Relaxed structures: VNbO4

In VNbO4, a fraction x of the Nb atoms was replaced by Ta. Every composition used one cell of 12 atoms with 2 of these sites, and the atoms and the lattice relaxed.

V2TaNbO8 (C222), spin-polarized, relaxed in PBEsol (Quantum ESPRESSO):
{"group": "C222", "cell": {"a": 5.47, "b": 9.604, "c": 5.47}, "sites": [["Nb", "2a", 0, 0, 0], ["O", "4g", 0, 0.208, 0], ["O", "4h", 0, 0.2916, 0.5], ["O", "8l", 0.2496, 0.4616, 0.7496], ["Ta", "2c", 0, 0.5, 0.5], ["V", "4k", 0.25, 0.25, 0.7501]]}

VTaO4 (I-4m2), spin-polarized, relaxed in PBE (SIESTA):
{"group": "I-4m2", "cell": {"a": 3.904, "c": 9.824}, "sites": [["O", "4e", 0, 0, 0.214], ["O", "4f", 0, 0.5, 0.0459], ["Ta", "2c", 0, 0.5, 0.25], ["V", "2a", 0, 0, 0]]}
